Tetragonal Ca2IrO4 from first principles

This crystal was derived from Sr2RuO4 (I4/mmm) by replacing Ru by Ir, then replacing Sr by Ca.

We optimised the atoms and lattice with plane-wave r2SCAN in our DFT code, keeping the symmetry. We then ran r2SCAN+SOC (VASP) on the result. For comparison we relaxed it with PBEsol (our DFT code).

Computing times, on virtual CPUs of a shared AMD EPYC server
Method | k-points | One run
r2SCAN (our DFT code) | 9×9×9 | 35 s on 1 CPU
r2SCAN (VASP) | 9×9×9 | not given
PBEsol (our DFT code) | 9×9×9 | 27 s on 1 CPU
r2SCAN+SOC (VASP) | 9×9×9 | not given
r2SCAN+D3(BJ) (our DFT code) | 9×9×9 | 16 s on 1 CPU
HSE06 (our DFT code) | 7×7×7 | 64 s on 4 CPUs
RPA@r2SCAN (VASP) | n/a | not given
One run is the wall time to compute the 7-atom cell from scratch, at fixed geometry with those k-points, plus any analysis of its bands, orbitals and charges, which differs between methods. The RPA's time for a cell covers about twenty starts of its program, on the primitive cell and several k-meshes, which count as one run.

A machine-learned potential finds that this structure, once disturbed, distorts and gains at least 111 meV per atom. The density of states is a broadened average over interpolated bands, and can be 20% or more from the value at the Fermi level itself.

data_Ca2IrO4
_symmetry_space_group_name_H-M 'I4/mmm'
_symmetry_Int_Tables_number 139
_cell_length_a 3.856
_cell_length_b 3.856
_cell_length_c 11.972
_cell_angle_alpha 90
_cell_angle_beta 90
_cell_angle_gamma 90
loop_
_atom_site_label
_atom_site_fract_x
_atom_site_fract_y
_atom_site_fract_z
O1 0 0.5 0
O2 0 0 0.1695
Ca1 0 0 0.3529
Ir1 0 0 0

Formation energy (eV/atom): r2SCAN gives −2.133, PBEsol gives −1.997
Volume per atom (Å³): r2SCAN gives 12.71, PBEsol gives 12.54
Bulk modulus (GPa): r2SCAN gives 165, PBEsol gives 163
Density of states at E_F (states/eV per atom): r2SCAN gives 0.49, PBEsol gives 0.49, r2SCAN+SOC gives 0.35
Shear modulus (GPa): r2SCAN gives 57, PBEsol gives 55
Debye temperature from elasticity (K): r2SCAN gives 430, PBEsol gives 423

It has no band gap in r2SCAN, and the states at the Fermi level are mainly Ir d and O p.

At 0 K, PBEsol finds it unstable, with imaginary vibration at the zone centre (down to 104i cm⁻¹). The RPA's numerical error is about 5 meV per atom in a crystal with a clear gap and 15 in one without (40 in a magnetic metal), or at times three times that, so it doesn't resolve smaller differences. In RPA@r2SCAN (VASP), at the r2SCAN geometry, this crystal's formation energy from the elements is −2.060 eV/atom.